Relaxed structures: Sn6Se5

In Sn6Se5, a fraction x of the Se atoms was replaced by Te. Every composition used one cell of 11 atoms with 5 of these sites, and the atoms and the lattice relaxed.

Sn6Te2Se3 (C2), relaxed in PBEsol (GPAW):
{"group": "C2", "cell": {"a": 6.855, "b": 13.367, "c": 7.224, "beta": 113.22}, "sites": [["Se", "2a", 0, 0.2942, 0], ["Se", "2a", 0, 0.7011, 0], ["Se", "2b", 0, 0.1482, 0.5], ["Sn", "4c", 0.196, 0.3394, 0.7276], ["Sn", "4c", 0.197, 0.5088, 0.2335], ["Sn", "4c", 0.2122, 0.6572, 0.7289], ["Te", "2a", 0, 0.9959, 0], ["Te", "2b", 0, 0.8499, 0.5]]}

Sn6Te3Se2 (C2/m), unstable to distortion according to a learned potential, relaxed in PBEsol (GPAW):
{"group": "C2/m", "cell": {"a": 6.883, "b": 13.491, "c": 7.356, "beta": 113.39}, "sites": [["Se", "4g", 0, 0.292, 0], ["Sn", "4i", 0.1907, 0.5, 0.2204], ["Sn", "8j", 0.1994, 0.3431, 0.735], ["Te", "2a", 0, 0, 0], ["Te", "4h", 0, 0.1496, 0.5]]}

Sn6Te4Se (C2), unstable to distortion according to a learned potential, relaxed in PBEsol (GPAW):
{"group": "C2", "cell": {"a": 7.018, "b": 13.519, "c": 7.403, "beta": 113.52}, "sites": [["Se", "2a", 0, 0.7084, 0], ["Sn", "4c", 0.1882, 0.6497, 0.7278], ["Sn", "4c", 0.1965, 0.5019, 0.2231], ["Sn", "4c", 0.2119, 0.3437, 0.7265], ["Te", "2a", 0, 0.0014, 0], ["Te", "2a", 0, 0.2965, 0], ["Te", "2b", 0, 0.1524, 0.5], ["Te", "2b", 0, 0.8508, 0.5]]}

Sn6Te5 (C2/m), unstable to distortion according to a learned potential, relaxed in PBEsol (GPAW):
{"group": "C2/m", "cell": {"a": 7.151, "b": 13.368, "c": 7.448, "beta": 112.72}, "sites": [["Sn", "4i", 0.2001, 0.5, 0.2356], ["Sn", "8j", 0.2014, 0.3528, 0.7175], ["Te", "2a", 0, 0, 0], ["Te", "4g", 0, 0.2989, 0], ["Te", "4h", 0, 0.1541, 0.5]]}
